Relaxed structures: MnCo4Ni3

Biaxial strain was applied to MnCo4Ni3 in the (100) plane. Positive strain is tensile. The atoms and the rest of the lattice relaxed, so that the only stress is the imposed one.

MnCo4Ni3 (P-4m2), -1.6% biaxial strain in the (100) plane, spin-polarized, relaxed in PBEsol:
{"group": "Pmm2", "cell": {"a": 3.434, "b": 3.553, "c": 6.832}, "sites": [["Co", "1a", 0, 0, 0.9997], ["Co", "1b", 0, 0.5, 0.2451], ["Co", "1c", 0.5, 0, 0.7559], ["Co", "1d", 0.5, 0.5, 0.4989], ["Mn", "1a", 0, 0, 0.5005], ["Ni", "1b", 0, 0.5, 0.7544], ["Ni", "1c", 0.5, 0, 0.2452], ["Ni", "1d", 0.5, 0.5, 0.0004]]}

MnCo4Ni3 (P-4m2), -0.8% biaxial strain in the (100) plane, spin-polarized, relaxed in PBEsol:
{"group": "Pmm2", "cell": {"a": 3.461, "b": 3.522, "c": 6.887}, "sites": [["Co", "1a", 0, 0, 0.9998], ["Co", "1b", 0, 0.5, 0.2444], ["Co", "1c", 0.5, 0, 0.7562], ["Co", "1d", 0.5, 0.5, 0.4994], ["Mn", "1a", 0, 0, 0.5002], ["Ni", "1b", 0, 0.5, 0.7547], ["Ni", "1c", 0.5, 0, 0.2451], ["Ni", "1d", 0.5, 0.5, 0.0002]]}

MnCo4Ni3 (P-4m2), +0.8% biaxial strain in the (100) plane, spin-polarized, relaxed in PBEsol:
{"group": "Pmm2", "cell": {"a": 3.456, "b": 3.517, "c": 6.998}, "sites": [["Co", "1a", 0, 0, 0.9998], ["Co", "1b", 0, 0.5, 0.2436], ["Co", "1c", 0.5, 0, 0.7571], ["Co", "1d", 0.5, 0.5, 0.4994], ["Mn", "1a", 0, 0, 0.5002], ["Ni", "1b", 0, 0.5, 0.7548], ["Ni", "1c", 0.5, 0, 0.2449], ["Ni", "1d", 0.5, 0.5, 0.0002]]}

MnCo4Ni3 (P-4m2), +1.6% biaxial strain in the (100) plane, spin-polarized, relaxed in PBEsol:
{"group": "Pmm2", "cell": {"a": 3.422, "b": 3.545, "c": 7.054}, "sites": [["Co", "1a", 0, 0, 0.9996], ["Co", "1b", 0, 0.5, 0.2438], ["Co", "1c", 0.5, 0, 0.7578], ["Co", "1d", 0.5, 0.5, 0.4987], ["Mn", "1a", 0, 0, 0.5003], ["Ni", "1b", 0, 0.5, 0.7546], ["Ni", "1c", 0.5, 0, 0.2448], ["Ni", "1d", 0.5, 0.5, 0.0003]]}

MnCo4Ni3 (P-4m2), +1.6% biaxial strain in the (100) plane, other dimensions held, spin-polarized, relaxed in PBEsol:
{"group": "Pmm2", "cell": {"a": 3.489, "b": 3.545, "c": 7.054}, "sites": [["Co", "1a", 0, 0, 0.9998], ["Co", "1b", 0, 0.5, 0.2429], ["Co", "1c", 0.5, 0, 0.758], ["Co", "1d", 0.5, 0.5, 0.4994], ["Mn", "1a", 0, 0, 0.5001], ["Ni", "1b", 0, 0.5, 0.7554], ["Ni", "1c", 0.5, 0, 0.2443], ["Ni", "1d", 0.5, 0.5, 0.0002]]}
